Orthorhombic Lu3FeB7 from first principles

The starting structure is that of Ho3ReB7 (Cmcm), with Re replaced by Fe, and Ho replaced by Lu.

Method
VASP relaxed the atoms and the lattice in PBE, with PBE PAW potentials (B, Fe_pv, Lu_3), a 520 eV cutoff, Gaussian smearing of 0.1 eV and 8×8×3 k-points along the computed cell's own vectors. The spins are collinear and spin–orbit coupling is left out, so no moment has an orbital part. An atom's moment is the part within a sphere round it, so the atoms' moments needn't add up to the cell's.

Computing times, on virtual CPUs of a shared Intel Xeon server
Method | k-points | Work | Runs | Total CPU time
PBE (VASP) | 8×8×3 | 1 cell of 22 atoms, relaxed | 3 | 2.1 h
A total includes any relaxation, mostly from another method's geometry, and further runs for band edges, spin states, other properties or references, whose cells and meshes can differ.

The PBE formation energy is against the pure elements, each relaxed by the same method, and has no fitted corrections. In a test on known compounds, such values lay typically 0.05 eV per atom from measured enthalpies, and over 0.18 in one case of ten. It doesn't show whether the crystal is stable against other compounds.

Structure
The crystal is orthorhombic, Cmcm (No. 63), with a = 3.349 Å, b = 15.335 Å, c = 9.136 Å. These and the sites are of the conventional cell, and the computed one has 22 atoms.

Element | Site | Position | Spin moment in PBE (μB)
B | 4c | 0, 0.4555, 1/4 | 0.00
B | 8f | 0, 0.7277, 0.0336 | 0.00
B | 8f | 0, 0.6303, 0.1525 | 0.00
B | 8f | 0, 0.5201, 0.0972 | 0.00
Fe | 4c | 0, 0.0530, 1/4 | 0.00
Lu | 8f | 0, 0.1054, 0.5596 | 0.00
Lu | 4c | 0, 0.2436, 1/4 | 0.00

Results
Net spin moment of the 22-atom cell: PBE gives 0.01 μB
Formation energy: PBE gives −0.686 eV/atom
Volume: PBE gives 10.66 Å³ per atom

In PBE the state given has no atom with a moment of 0.1 μB or more, and no gap or one of under 0.1 eV. Its spins started with sizes of 3 μB on Fe. The crystal was first relaxed from a start with parallel spins, and one other pattern of signs was then tried at that geometry. That ended with much the same moments as the first. An order that wasn't tried may lie lower. The relaxation kept the symmetry of the atoms and their starting spins. Any distortions of under 0.02 Å were then averaged out.